Relaxed structures: ZrTa4C3

The amount of Ge in ZrTa4C3 was varied, by putting it in place of one C atom (site 1 of 2) in cells of 48 and 16 atoms. In each cell the atoms and the lattice relaxed.

ZrTa4C3 (P63/mmc), relaxed in PBEsol (VASP):
{"group": "P6_3/mmc", "cell": {"a": 3.114, "c": 25.589}, "sites": [["C", "2a", 0, 0, 0], ["C", "4f", "1/3", "2/3", 0.602], ["Ta", "4e", 0, 0, 0.1489], ["Ta", "4f", "1/3", "2/3", 0.0516], ["Zr", "2c", "1/3", "2/3", 0.25]]}

ZrTa4C3 (P63/mmc), relaxed in WC (Quantum ESPRESSO):
{"group": "P6_3/mmc", "cell": {"a": 3.118, "c": 25.621}, "sites": [["C", "2a", 0, 0, 0], ["C", "4f", "1/3", "2/3", 0.602], ["Ta", "4e", 0, 0, 0.149], ["Ta", "4f", "1/3", "2/3", 0.0517], ["Zr", "2c", "1/3", "2/3", 0.25]]}

ZrTa4C3 (P63/mmc), relaxed in SOGGA11 (VASP):
{"group": "P6_3/mmc", "cell": {"a": 3.16, "c": 25.922}, "sites": [["C", "2a", 0, 0, 0], ["C", "4f", "1/3", "2/3", 0.6015], ["Ta", "4e", 0, 0, 0.1484], ["Ta", "4f", "1/3", "2/3", 0.0515], ["Zr", "2c", "1/3", "2/3", 0.25]]}

Ge substituting for C (site 1 of 2) in ZrTa4C3 (P63/mmc), 5.56% Ge, relaxed in r2SCAN (VASP):
{"group": "P31m", "cell": {"a": 5.482, "c": 25.785}, "sites": [["C", "1a", 0, 0, 0.8999], ["C", "2b", "1/3", "2/3", 0.6012], ["C", "2b", "1/3", "2/3", 0.9], ["C", "3c", 0, 0.3307, 0.4969], ["C", "3c", 0, 0.3334, 0.0009], ["C", "3c", 0, 0.6655, 0.3958], ["C", "3c", 0, 0.6668, 0.1018], ["Ge", "1a", 0, 0, 0.6062], ["Ta", "1a", 0, 0, 0.0522], ["Ta", "1a", 0, 0, 0.4472], ["Ta", "2b", "1/3", "2/3", 0.052], ["Ta", "2b", "1/3", "2/3", 0.4453], ["Ta", "3c", 0, 0.3317, 0.3493], ["Ta", "3c", 0, 0.3336, 0.1484], ["Ta", "3c", 0, 0.3338, 0.8534], ["Ta", "3c", 0, 0.3738, 0.6539], ["Ta", "3c", 0, 0.6437, 0.5473], ["Ta", "3c", 0, 0.6669, 0.9497], ["Zr", "1a", 0, 0, 0.2476], ["Zr", "2b", "1/3", "2/3", 0.2493], ["Zr", "3c", 0, 0.671, 0.7529]]}

Ge substituting for C (site 1 of 2) in ZrTa4C3 (P63/mmc), 5.56% Ge, relaxed in PBEsol (VASP):
{"group": "P31m", "cell": {"a": 5.443, "c": 25.645}, "sites": [["C", "1a", 0, 0, 0.8996], ["C", "2b", "1/3", "2/3", 0.6014], ["C", "2b", "1/3", "2/3", 0.8997], ["C", "3c", 0, 0.3299, 0.497], ["C", "3c", 0, 0.3333, 0.0009], ["C", "3c", 0, 0.6657, 0.3956], ["C", "3c", 0, 0.6667, 0.102], ["Ge", "1a", 0, 0, 0.6067], ["Ta", "1a", 0, 0, 0.0521], ["Ta", "1a", 0, 0, 0.4467], ["Ta", "2b", "1/3", "2/3", 0.052], ["Ta", "2b", "1/3", "2/3", 0.4455], ["Ta", "3c", 0, 0.3323, 0.3492], ["Ta", "3c", 0, 0.3334, 0.1485], ["Ta", "3c", 0, 0.3338, 0.8533], ["Ta", "3c", 0, 0.376, 0.6543], ["Ta", "3c", 0, 0.644, 0.5471], ["Ta", "3c", 0, 0.6669, 0.9497], ["Zr", "1a", 0, 0, 0.2483], ["Zr", "2b", "1/3", "2/3", 0.2491], ["Zr", "3c", 0, 0.672, 0.7529]]}

Ge substituting for C (site 1 of 2) in ZrTa4C3 (P63/mmc), 5.56% Ge, relaxed in SOGGA11 (VASP):
{"group": "P31m", "cell": {"a": 5.527, "c": 25.978}, "sites": [["C", "1a", 0, 0, 0.0999], ["C", "2b", "1/3", "2/3", 0.0998], ["C", "2b", "1/3", "2/3", 0.3994], ["C", "3c", 0, 0.3331, 0.8984], ["C", "3c", 0, 0.3347, 0.6041], ["C", "3c", 0, 0.6666, 0.9991], ["C", "3c", 0, 0.6689, 0.5031], ["Ge", "1a", 0, 0, 0.3931], ["Ta", "1a", 0, 0, 0.5525], ["Ta", "1a", 0, 0, 0.948], ["Ta", "2b", "1/3", "2/3", 0.5547], ["Ta", "2b", "1/3", "2/3", 0.9481], ["Ta", "3c", 0, 0.3331, 0.0501], ["Ta", "3c", 0, 0.356, 0.453], ["Ta", "3c", 0, 0.6223, 0.3464], ["Ta", "3c", 0, 0.6663, 0.1462], ["Ta", "3c", 0, 0.6666, 0.852], ["Ta", "3c", 0, 0.6685, 0.6503], ["Zr", "1a", 0, 0, 0.7532], ["Zr", "2b", "1/3", "2/3", 0.7503], ["Zr", "3c", 0, 0.3287, 0.247]]}

Ge substituting for C (site 1 of 2) in ZrTa4C3 (P63/mmc), 16.7% Ge, relaxed in r2SCAN (VASP):
16
Lattice="3.1361 0 0 -1.5681 2.7159 0 0 0 27.1582" pbc="T T T"
Ta 0 1.811 1.146
C 1.568 0.905 2.433
Ta 0 0 3.647
Zr 0 1.811 6.234
Ta 0 0 8.696
Ge 1.568 0.905 10.808
Ta 0 1.811 12.941
C 0 0 14.114
Ta 1.568 0.905 15.428
C 0 1.811 16.754
Ta 0 0 17.97
Zr 1.568 0.905 20.544
Ta 0 0 23.15
C 0 1.811 24.357
Ta 1.568 0.905 25.647
C 0 0 26.977

Ge substituting for C (site 1 of 2) in ZrTa4C3 (P63/mmc), 16.7% Ge, relaxed in PBEsol (VASP):
16
Lattice="3.1106 0 0 -1.5553 2.6939 0 0 0 27.046" pbc="T T T"
Ta 0 1.796 1.141
C 1.555 0.898 2.429
Ta 0 0 3.632
Zr 0 1.796 6.204
Ta 0 0 8.645
Ge 1.555 0.898 10.747
Ta 0 1.796 12.882
C 0 0 14.065
Ta 1.555 0.898 15.373
C 0 1.796 16.692
Ta 0 0 17.906
Zr 1.555 0.898 20.463
Ta 0 0 23.053
C 0 1.796 24.251
Ta 1.555 0.898 25.541
C 0 0 26.865

Ge substituting for C (site 1 of 2) in ZrTa4C3 (P63/mmc), 16.7% Ge, relaxed in WC (Quantum ESPRESSO):
16
Lattice="3.1143 0 0 -1.5571 2.6971 0 0 0 27.0797" pbc="T T T"
Ta 0 1.798 1.144
C 1.557 0.899 2.433
Ta 0 0 3.639
Zr 0 1.798 6.213
Ta 0 0 8.658
Ge 1.557 0.899 10.76
Ta 0 1.798 12.894
C 0 0 14.081
Ta 1.557 0.899 15.392
C 0 1.798 16.711
Ta 0 0 17.93
Zr 1.557 0.899 20.489
Ta 0 0 23.079
C 0 1.798 24.282
Ta 1.557 0.899 25.573
C 0 0 26.899

Ge substituting for C (site 1 of 2) in ZrTa4C3 (P63/mmc), 16.7% Ge, relaxed in SOGGA11 (VASP):
16
Lattice="3.1626 0 0 -1.5813 2.7389 0 0 0 27.375" pbc="T T T"
Ta 0 1.826 1.146
C 1.581 0.913 2.442
Ta 0 0 3.66
Zr 0 1.826 6.275
Ta 0 0 8.748
Ge 1.581 0.913 10.894
Ta 0 1.826 13.062
C 0 0 14.238
Ta 1.581 0.913 15.56
C 0 1.826 16.892
Ta 0 0 18.112
Zr 1.581 0.913 20.709
Ta 0 0 23.347
C 0 1.826 24.557
Ta 1.581 0.913 25.855
C 0 0 27.19
